Orthorhombic CoNi2B3 from first principles

The starting structure is that of NiB (Cmcm), with 1/3 of the Ni replaced by Co in one ordered arrangement.

We optimised the atoms and lattice with plane-wave PBE, keeping the symmetry. For comparison we relaxed it with the machine-learned potential SevenNet-l3i5.

Computing times, on virtual CPUs of a shared Intel Xeon (Granite Rapids) server
Method | k-points | One run
PBE | 4×12×12 | 4.2 min on 1 CPU
r2SCAN | 4×12×12 | 6.3 min on 1 CPU
SevenNet-l3i5 | n/a | 1.5 s on 1 CPU
One run is the wall time to compute the 12-atom cell from scratch, at fixed geometry with those k-points, plus any analysis of its bands, orbitals and charges, which differs between methods.

The density of states is a broadened average over interpolated bands, and can be 20% or more from the value at the Fermi level itself. The properties listed below are for a state with no moment on Co or Ni.

data_CoNi2B3
_symmetry_space_group_name_H-M 'Amm2'
_symmetry_Int_Tables_number 38
_cell_length_a 8.964
_cell_length_b 2.931
_cell_length_c 7.296
_cell_angle_alpha 90
_cell_angle_beta 90
_cell_angle_gamma 90
loop_
_atom_site_label
_atom_site_fract_x
_atom_site_fract_y
_atom_site_fract_z
B1 0.3332 0 0.4302
B2 0.5 0 0.5704
B3 0 0 0.4355
B4 0.1679 0 0.5693
Co1 0.335 0 0.1419
Ni1 0.5 0 0.8546
Ni2 0 0 0.1494
Ni3 0.1674 0 0.8537

Method | Formation energy (eV/atom) | Volume per atom (Å³) | Bulk modulus (GPa) | Density of states within 0.4 eV of E_F (states/eV per atom)
PBE | −0.289 | 7.99 | n/a | 0.41
SevenNet-l3i5 | −0.295 | 8.00 | 275 | n/a

It has no band gap in PBE, and the states at the Fermi level are mainly Co d and Ni d.

At 0 K, SevenNet-l3i5 finds no imaginary vibration in a supercell of 48 atoms.